Relaxed structures: KBiTe2

In strained KBiTe2, one Te atom in 14 was replaced by P or As. All runs used one cell of 28 atoms, in which the atoms and the lattice normal to the strained plane relaxed.

KBiTe2 (R-3m), under -0.8% of biaxial strain in the (0001) plane, relaxed in PBE:
{"group": "R-3m", "cell": {"a": 4.56, "c": 25.113}, "sites": [["Bi", "3a", 0, 0, 0], ["K", "3b", 0, 0, 0.5], ["Te", "6c", 0, 0, 0.2625]]}

P substituting for Te in KBiTe2 (R-3m), under -0.8% of biaxial strain in the (0001) plane, 1 in 14, spin-polarized, relaxed in PBE:
{"group": "R3", "cell": {"a": 12.065, "c": 24.985}, "sites": [["Bi", "3a", 0, 0, 0.7175], ["Bi", "9b", 0.0525, 0.8104, 0.3817], ["Bi", "9b", 0.1596, 0.4504, 0.7085], ["K", "3a", 0, 0, 0.2144], ["K", "9b", 0.0453, 0.8179, 0.8834], ["K", "9b", 0.1432, 0.428, 0.2143], ["P", "3a", 0, 0, 0.9833], ["Te", "3a", 0, 0, 0.4519], ["Te", "9b", 0.0464, 0.8079, 0.1186], ["Te", "9b", 0.0492, 0.8078, 0.643], ["Te", "9b", 0.1425, 0.4294, 0.4518], ["Te", "9b", 0.1434, 0.4263, 0.9764]]}

As substituting for Te in KBiTe2 (R-3m), under -0.8% of biaxial strain in the (0001) plane, 1 in 14, spin-polarized, relaxed in PBE:
{"group": "R3", "cell": {"a": 12.065, "c": 25.053}, "sites": [["As", "3a", 0, 0, 0.9815], ["Bi", "3a", 0, 0, 0.7164], ["Bi", "9b", 0.0509, 0.81, 0.3813], ["Bi", "9b", 0.1554, 0.4441, 0.7102], ["K", "3a", 0, 0, 0.2149], ["K", "9b", 0.0476, 0.8151, 0.8823], ["K", "9b", 0.1432, 0.4287, 0.2144], ["Te", "3a", 0, 0, 0.4518], ["Te", "9b", 0.0477, 0.8091, 0.1187], ["Te", "9b", 0.049, 0.8078, 0.6431], ["Te", "9b", 0.142, 0.4261, 0.9767], ["Te", "9b", 0.1453, 0.4296, 0.4519]]}
